Tetragonal Ba3Co4Ge16 from first principles

The starting structure is that of Ba3Rh4Ge16 (I4/mmm), with Rh replaced by Co.

Method
VASP relaxed the atoms and the lattice in PBE, with PBE PAW potentials (Co, Ge_d, Ba_sv_GW), a 520 eV cutoff, Gaussian smearing of 0.1 eV and 4×4×4 k-points along the computed cell's own vectors. The spins are collinear and spin–orbit coupling is left out, so no moment has an orbital part. An atom's moment is the part within a sphere round it, so the atoms' moments needn't add up to the cell's.

Computing times, on virtual CPUs of a shared server
Method | k-points | Work | Runs | Total CPU time
PBE (VASP) | 4×4×4 | 1 cell of 23 atoms, relaxed | 5 | 7.5 h
A total includes any relaxation, mostly from another method's geometry, and further runs for band edges, spin states, other properties or references, whose cells and meshes can differ.

The PBE formation energy is against the pure elements, each relaxed by the same method, and has no fitted corrections. In a test on known compounds, such values lay typically 0.05 eV per atom from measured enthalpies, and over 0.18 in one case of ten. It doesn't show whether the crystal is stable against other compounds.

Results
Net spin moment of the 23-atom cell: PBE gives 0.00 μB
Formation energy: PBE gives −0.266 eV/atom
Volume: PBE gives 20.07 Å³ per atom

In PBE the state given has no atom with a moment of 0.1 μB or more, and no gap or one of under 0.1 eV. Its spins started with sizes of 2.5 μB on Co. The crystal was first relaxed from a start with parallel spins, and two other patterns of signs were then tried at that geometry. Both ended with much the same moments as the first. An order that wasn't tried may lie lower. The relaxation kept the symmetry of the atoms and their starting spins. Any distortions of under 0.02 Å were then averaged out.

Structure
The crystal is tetragonal (I4/mmm). Its 23-atom cell in POSCAR format:
Ba3Co4Ge16
1.0
0 -6.4112 0
-6.4112 0 0
3.2056 -3.2056 -11.2327
Co Ge Ba
4 16 3
Direct
0.9113 0.5887 0.1774
0.4113 0.0887 0.1774
0.0887 0.4113 0.8226
0.5887 0.9113 0.8226
0.6312 0.8786 0.2473
0.1214 0.3688 0.2473
0.6312 0.3688 0.2473
0.1214 0.8786 0.2473
0.3688 0.1214 0.7527
0.8786 0.6312 0.7527
0.3688 0.6312 0.7527
0.8786 0.1214 0.7527
0.7873 0.5 0
0.2127 0.5 0
0.5 0.2127 0
0.5 0.7873 0
0.8037 0.1963 0.3926
0.1963 0.8037 0.6074
0.6918 0.3082 0.6165
0.3082 0.6918 0.3835
0.75 0.75 0.5
0.25 0.25 0.5
0 0 0

Spin moments in μB, in the same order of atoms:
PBE: 0.00 0.00 0.00 0.00 0.00 0.00 0.00 0.00 0.00 0.00 0.00 0.00 0.00 0.00 0.00 0.00 0.00 0.00 0.00 0.00 0.00 0.00 0.00